Crystal record: La6ZnAlC2 (P4/mmm)

This crystal was derived from La6CdInC2 (P4/mmm; itself made from Nd3InC by substitution) by replacing Cd by Zn, then replacing In by Al.

We optimised the atoms and lattice with plane-wave PBEsol in Quantum ESPRESSO, keeping the symmetry. For comparison we relaxed it with the machine-learned potential SevenNet-l3i5.

Computing times, on virtual CPUs of a shared server
Method | k-points | One run
PBEsol (Quantum ESPRESSO) | 7×7×3 | 5.3 min on 8 CPUs
SevenNet-l3i5 | n/a | under 1 s on 1 CPU
One run is the wall time to compute the 10-atom cell from scratch, at fixed geometry with those k-points, plus any analysis of its bands, orbitals and charges, which differs between methods.

A machine-learned potential finds that this structure, once disturbed, distorts and gains at least 21 meV per atom. The density of states is a broadened average over interpolated bands, and can be 20% or more from the value at the Fermi level itself. The formation energy's elemental references include diamond-cubic C.

The crystal is tetragonal (P4/mmm). Its primitive cell in extended XYZ format, in Å:
10
Lattice="0 -3.6278 3.6278 0 3.6278 3.6278 -10.2303 0 0" pbc="T T T"
C -2.553 0 3.628
C -7.678 0 3.628
Zn 0 0 0
Al -5.115 0 0
La -2.563 -1.814 1.814
La 0 0 3.628
La -2.563 1.814 1.814
La -7.667 -1.814 1.814
La -5.115 0 3.628
La -7.667 1.814 1.814

Property | Method and value
Formation energy (eV/atom) | PBEsol gives −0.101, SevenNet-l3i5 gives −0.205
Volume per atom (Å³) | PBEsol gives 26.93, SevenNet-l3i5 gives 28.28
Density of states at E_F (states/eV per atom) | PBEsol gives 1.05

It has no band gap in PBEsol.

At 0 K, SevenNet-l3i5 finds it unstable, with imaginary vibration at the zone centre (down to 55i cm⁻¹).